Relaxed structures: AuIn

Biaxial strain was applied to AuIn in the (0001) plane. Positive strain is tensile. The atoms and the rest of the lattice relaxed, so that the only stress is the imposed one.

AuIn (P3m1), relaxed in PBE (VASP):
{"group": "P3m1", "cell": {"a": 3.601, "c": 24.771}, "sites": [["Au", "1b", "1/3", "2/3", 0.871], ["Au", "1c", "2/3", "1/3", 0.1041], ["Au", "1c", "2/3", "1/3", 0.476], ["Au", "1c", "2/3", "1/3", 0.638], ["Au", "1c", "2/3", "1/3", 0.7953], ["Au", "1c", "2/3", "1/3", 0.9467], ["In", "1b", "1/3", "2/3", 0.0235], ["In", "1b", "1/3", "2/3", 0.1843], ["In", "1b", "1/3", "2/3", 0.3955], ["In", "1b", "1/3", "2/3", 0.5572], ["In", "1b", "1/3", "2/3", 0.7185], ["In", "1c", "2/3", "1/3", 0.2899]]}

AuIn (P3m1), -1% biaxial strain in the (0001) plane, relaxed in PBE (VASP):
{"group": "P3m1", "cell": {"a": 3.566, "c": 24.995}, "sites": [["Au", "1b", "1/3", "2/3", 0.8711], ["Au", "1c", "2/3", "1/3", 0.1047], ["Au", "1c", "2/3", "1/3", 0.4756], ["Au", "1c", "2/3", "1/3", 0.6376], ["Au", "1c", "2/3", "1/3", 0.7951], ["Au", "1c", "2/3", "1/3", 0.9471], ["In", "1b", "1/3", "2/3", 0.0241], ["In", "1b", "1/3", "2/3", 0.1849], ["In", "1b", "1/3", "2/3", 0.3949], ["In", "1b", "1/3", "2/3", 0.5568], ["In", "1b", "1/3", "2/3", 0.7181], ["In", "1c", "2/3", "1/3", 0.2901]]}

AuIn (P3m1), -2% biaxial strain in the (0001) plane, relaxed in PBE (VASP):
{"group": "P3m1", "cell": {"a": 3.53, "c": 25.242}, "sites": [["Au", "1b", "1/3", "2/3", 0.8712], ["Au", "1c", "2/3", "1/3", 0.1054], ["Au", "1c", "2/3", "1/3", 0.4751], ["Au", "1c", "2/3", "1/3", 0.637], ["Au", "1c", "2/3", "1/3", 0.7949], ["Au", "1c", "2/3", "1/3", 0.9475], ["In", "1b", "1/3", "2/3", 0.0249], ["In", "1b", "1/3", "2/3", 0.1857], ["In", "1b", "1/3", "2/3", 0.3943], ["In", "1b", "1/3", "2/3", 0.5563], ["In", "1b", "1/3", "2/3", 0.7175], ["In", "1c", "2/3", "1/3", 0.2902]]}

AuIn (P3m1), -3% biaxial strain in the (0001) plane, relaxed in PBE (VASP):
{"group": "P3m1", "cell": {"a": 3.494, "c": 25.513}, "sites": [["Au", "1b", "1/3", "2/3", 0.8712], ["Au", "1c", "2/3", "1/3", 0.1061], ["Au", "1c", "2/3", "1/3", 0.4748], ["Au", "1c", "2/3", "1/3", 0.6365], ["Au", "1c", "2/3", "1/3", 0.7945], ["Au", "1c", "2/3", "1/3", 0.9479], ["In", "1b", "1/3", "2/3", 0.0255], ["In", "1b", "1/3", "2/3", 0.1866], ["In", "1b", "1/3", "2/3", 0.3938], ["In", "1b", "1/3", "2/3", 0.5558], ["In", "1b", "1/3", "2/3", 0.717], ["In", "1c", "2/3", "1/3", 0.2904]]}

AuIn (P3m1), -3% biaxial strain in the (0001) plane, other dimensions held, relaxed in PBE (VASP):
{"group": "P3m1", "cell": {"a": 3.494, "c": 24.758}, "sites": [["Au", "1b", "1/3", "2/3", 0.8715], ["Au", "1c", "2/3", "1/3", 0.1076], ["Au", "1c", "2/3", "1/3", 0.4733], ["Au", "1c", "2/3", "1/3", 0.6358], ["Au", "1c", "2/3", "1/3", 0.7944], ["Au", "1c", "2/3", "1/3", 0.9487], ["In", "1b", "1/3", "2/3", 0.0267], ["In", "1b", "1/3", "2/3", 0.1884], ["In", "1b", "1/3", "2/3", 0.392], ["In", "1b", "1/3", "2/3", 0.5547], ["In", "1b", "1/3", "2/3", 0.7166], ["In", "1c", "2/3", "1/3", 0.2903]]}
